Computed properties of Ti2IrPtSi4 (Pm)

This crystal was built from Ti2IrPdSi4 (Pm; itself made from TiSi by substitution) by replacing Pd by Pt.

Method
Structure relaxed by PBEsol in a DFT program. Relaxed separately: the machine-learned potential PET-OMat-S.

Computing times, on virtual CPUs of a shared Intel Xeon (Granite Rapids) server
Method | k-points | One run
PBEsol | 9×11×6 | 2.5 min on 2 CPUs
r2SCAN+rVV10 | 9×11×6 | 4 min on 1 CPU
PET-OMat-S | n/a | 1.3 s on 1 CPU
One run is the wall time to compute the 8-atom cell from scratch, at fixed geometry with those k-points, plus any analysis of its bands, orbitals and charges, which differs between methods.

The density of states is a broadened average over interpolated bands, and can be 20% or more from the value at the Fermi level itself.

Structure
{"space_group": "Pm (No. 6)", "abc_angstrom": [4.646, 3.81, 6.41], "angles": [90, 91.02, 90], "sites": [["Si", "1b", 0.8326, 0.5, 0.5362], ["Si", "1a", 0.1364, 0, 0.4547], ["Si", "1a", 0.3695, 0, 0.9597], ["Si", "1b", 0.6604, 0.5, 0.0561], ["Ti", "1b", 0.3586, 0.5, 0.679], ["Ti", "1b", 0.1439, 0.5, 0.1797], ["Pt", "1a", 0.8862, 0, 0.8181], ["Ir", "1a", 0.6124, 0, 0.3164]]}

Properties
Property | Method and value
Formation energy (eV/atom) | PBEsol gives −0.591, PET-OMat-S gives −0.511
Volume per atom (Å³) | PBEsol gives 14.18, PET-OMat-S gives 14.66
Bulk modulus (GPa) | PET-OMat-S gives 160
Density of states at E_F (states/eV per atom) | PBEsol gives 0.45

It has no band gap in PBEsol, and the states at the Fermi level are mainly Ti d.

Stability
At 0 K, PET-OMat-S finds no imaginary vibration in a supercell of 64 atoms.